Relaxed structures: TiCu2Al

In TiCu2Al, a fraction x of the Cu atoms was replaced by Ni. Every composition used one cell of 16 atoms with 8 of these sites, and the atoms and the lattice relaxed.

TiCu2Al (Fm-3m), relaxed in r2SCAN (VASP):
{"group": "Fm-3m", "cell": {"a": 5.984}, "sites": [["Al", "4b", 0, 0, 0.5], ["Cu", "8c", 0.25, 0.25, 0.25], ["Ti", "4a", 0, 0, 0]]}

Ti2Cu3NiAl2 (Pn-3m), relaxed in PBEsol (VASP):
{"group": "Pn-3m", "origin": 2, "cell": {"a": 5.925}, "sites": [["Al", "4c", 0, 0, 0.5], ["Cu", "6d", 0.25, 0.25, 0.75], ["Ni", "2a", 0.25, 0.25, 0.25], ["Ti", "4b", 0, 0, 0]]}

TiCuNiAl (F-43m), relaxed in PBEsol (VASP):
{"group": "F-43m", "cell": {"a": 5.889}, "sites": [["Al", "4b", 0, 0, 0.5], ["Cu", "4c", 0.25, 0.25, 0.25], ["Ni", "4d", 0.25, 0.25, 0.75], ["Ti", "4a", 0, 0, 0]]}

Ti4CuNi7Al4 (P-43m), relaxed in PBEsol (VASP):
{"group": "P-43m", "cell": {"a": 5.844}, "sites": [["Al", "4e", 0.2497, 0.2497, 0.7503], ["Cu", "1b", 0.5, 0.5, 0.5], ["Ni", "1a", 0, 0, 0], ["Ni", "3c", 0, 0.5, 0.5], ["Ni", "3d", 0, 0, 0.5], ["Ti", "4e", 0.2472, 0.2472, 0.2472]]}

TiNi2Al (Fm-3m), relaxed in r2SCAN (VASP):
{"group": "Fm-3m", "cell": {"a": 5.848}, "sites": [["Al", "4b", 0, 0, 0.5], ["Ni", "8c", 0.25, 0.25, 0.25], ["Ti", "4a", 0, 0, 0]]}
